Relaxed structures: AlB4NP4

In AlB4NP4 at 5 GPa, every P atom was replaced by As or Sb. Each began in the structure of AlB4NP4, and the atoms and the lattice relaxed at 5 GPa within its symmetry.

AlB4NP4 (R3m), at 5 GPa, relaxed in r2SCAN (our DFT code):
{"group": "R3m", "cell": {"a": 3.122, "c": 40.771}, "sites": [["Al", "3a", 0, 0, 0.9965], ["B", "3a", 0, 0, 0.191], ["B", "3a", 0, 0, 0.4106], ["B", "3a", 0, 0, 0.5893], ["B", "3a", 0, 0, 0.807], ["N", "3a", 0, 0, 0.1524], ["P", "3a", 0, 0, 0.3628], ["P", "3a", 0, 0, 0.5417], ["P", "3a", 0, 0, 0.7597], ["P", "3a", 0, 0, 0.939]]}

AlB4NP4 (R3m), at 5 GPa, relaxed in PBEsol (our DFT code):
{"group": "R3m", "cell": {"a": 3.082, "c": 41.024}, "sites": [["Al", "3a", 0, 0, 0.9956], ["B", "3a", 0, 0, 0.1907], ["B", "3a", 0, 0, 0.411], ["B", "3a", 0, 0, 0.5886], ["B", "3a", 0, 0, 0.8075], ["N", "3a", 0, 0, 0.1525], ["P", "3a", 0, 0, 0.3638], ["P", "3a", 0, 0, 0.5415], ["P", "3a", 0, 0, 0.7603], ["P", "3a", 0, 0, 0.9384]]}

AlB4NP4 (R3m), at 5 GPa, relaxed in SG4 (VASP):
{"group": "R3m", "cell": {"a": 3.039, "c": 41.433}, "sites": [["Al", "3a", 0, 0, 0.9942], ["B", "3a", 0, 0, 0.1904], ["B", "3a", 0, 0, 0.4118], ["B", "3a", 0, 0, 0.5877], ["B", "3a", 0, 0, 0.8079], ["N", "3a", 0, 0, 0.1526], ["P", "3a", 0, 0, 0.3652], ["P", "3a", 0, 0, 0.5414], ["P", "3a", 0, 0, 0.7612], ["P", "3a", 0, 0, 0.9375]]}

AlB4NP4 (R3m), at 5 GPa, relaxed in HSE06 (our DFT code):
{"group": "R3m", "cell": {"a": 3.142, "c": 40.295}, "sites": [["Al", "3a", 0, 0, 0.0023], ["B", "3a", 0, 0, 0.1931], ["B", "3a", 0, 0, 0.4101], ["B", "3a", 0, 0, 0.5899], ["B", "3a", 0, 0, 0.809], ["N", "3a", 0, 0, 0.8477], ["P", "3a", 0, 0, 0.0605], ["P", "3a", 0, 0, 0.2409], ["P", "3a", 0, 0, 0.4583], ["P", "3a", 0, 0, 0.638]]}

AlB4NAs4 (R3m), at 5 GPa, relaxed in r2SCAN (our DFT code):
{"group": "R3m", "cell": {"a": 3.326, "c": 41.65}, "sites": [["Al", "3a", 0, 0, 0.0019], ["As", "3a", 0, 0, 0.06], ["As", "3a", 0, 0, 0.2405], ["As", "3a", 0, 0, 0.4591], ["As", "3a", 0, 0, 0.639], ["B", "3a", 0, 0, 0.192], ["B", "3a", 0, 0, 0.4101], ["B", "3a", 0, 0, 0.59], ["B", "3a", 0, 0, 0.8102], ["N", "3a", 0, 0, 0.8472]]}

AlB4NAs4 (R3m), at 5 GPa, relaxed in PBEsol (our DFT code):
{"group": "R3m", "cell": {"a": 3.238, "c": 42.547}, "sites": [["Al", "3a", 0, 0, 0.9957], ["As", "3a", 0, 0, 0.3633], ["As", "3a", 0, 0, 0.5407], ["As", "3a", 0, 0, 0.761], ["As", "3a", 0, 0, 0.9386], ["B", "3a", 0, 0, 0.1894], ["B", "3a", 0, 0, 0.4113], ["B", "3a", 0, 0, 0.5884], ["B", "3a", 0, 0, 0.8086], ["N", "3a", 0, 0, 0.153]]}

AlB4NAs4 (R3m), at 5 GPa, relaxed in HSE06 (our DFT code):
{"group": "R3m", "cell": {"a": 3.303, "c": 41.717}, "sites": [["Al", "3a", 0, 0, 0.0022], ["As", "3a", 0, 0, 0.0603], ["As", "3a", 0, 0, 0.2403], ["As", "3a", 0, 0, 0.4592], ["As", "3a", 0, 0, 0.6385], ["B", "3a", 0, 0, 0.1918], ["B", "3a", 0, 0, 0.4103], ["B", "3a", 0, 0, 0.5897], ["B", "3a", 0, 0, 0.8104], ["N", "3a", 0, 0, 0.8473]]}

AlB4NSb4 (R3m), at 5 GPa, relaxed in r2SCAN (our DFT code):
{"group": "R3m", "cell": {"a": 3.613, "c": 45.119}, "sites": [["Al", "3a", 0, 0, 0.0026], ["B", "3a", 0, 0, 0.1897], ["B", "3a", 0, 0, 0.411], ["B", "3a", 0, 0, 0.5888], ["B", "3a", 0, 0, 0.813], ["N", "3a", 0, 0, 0.8465], ["Sb", "3a", 0, 0, 0.0606], ["Sb", "3a", 0, 0, 0.2388], ["Sb", "3a", 0, 0, 0.4606], ["Sb", "3a", 0, 0, 0.6384]]}

AlB4NSb4 (R3m), at 5 GPa, relaxed in PBEsol (our DFT code) (doubtful: it relaxed to a cell whose proportions differ from the given one's by over 8%):
{"group": "R3m", "cell": {"a": 3.465, "c": 46.909}, "sites": [["Al", "3a", 0, 0, 0.9936], ["B", "3a", 0, 0, 0.1861], ["B", "3a", 0, 0, 0.4131], ["B", "3a", 0, 0, 0.5863], ["B", "3a", 0, 0, 0.811], ["N", "3a", 0, 0, 0.1539], ["Sb", "3a", 0, 0, 0.3653], ["Sb", "3a", 0, 0, 0.5395], ["Sb", "3a", 0, 0, 0.7637], ["Sb", "3a", 0, 0, 0.9375]]}

AlB4NSb4 (R3m), at 5 GPa, relaxed in SG4 (VASP) (doubtful: it relaxed to a cell whose proportions differ from the given one's by over 8%):
{"group": "R3m", "cell": {"a": 3.455, "c": 46.973}, "sites": [["Al", "3a", 0, 0, 0.0064], ["B", "3a", 0, 0, 0.1888], ["B", "3a", 0, 0, 0.4138], ["B", "3a", 0, 0, 0.5869], ["B", "3a", 0, 0, 0.8141], ["N", "3a", 0, 0, 0.8462], ["Sb", "3a", 0, 0, 0.0624], ["Sb", "3a", 0, 0, 0.2362], ["Sb", "3a", 0, 0, 0.4605], ["Sb", "3a", 0, 0, 0.6345]]}

AlB4NSb4 (R3m), at 5 GPa, relaxed in HSE06 (our DFT code):
{"group": "R3m", "cell": {"a": 3.595, "c": 44.942}, "sites": [["Al", "3a", 0, 0, 0.0026], ["B", "3a", 0, 0, 0.1897], ["B", "3a", 0, 0, 0.4109], ["B", "3a", 0, 0, 0.5889], ["B", "3a", 0, 0, 0.8127], ["N", "3a", 0, 0, 0.8465], ["Sb", "3a", 0, 0, 0.0607], ["Sb", "3a", 0, 0, 0.2389], ["Sb", "3a", 0, 0, 0.4607], ["Sb", "3a", 0, 0, 0.6384]]}
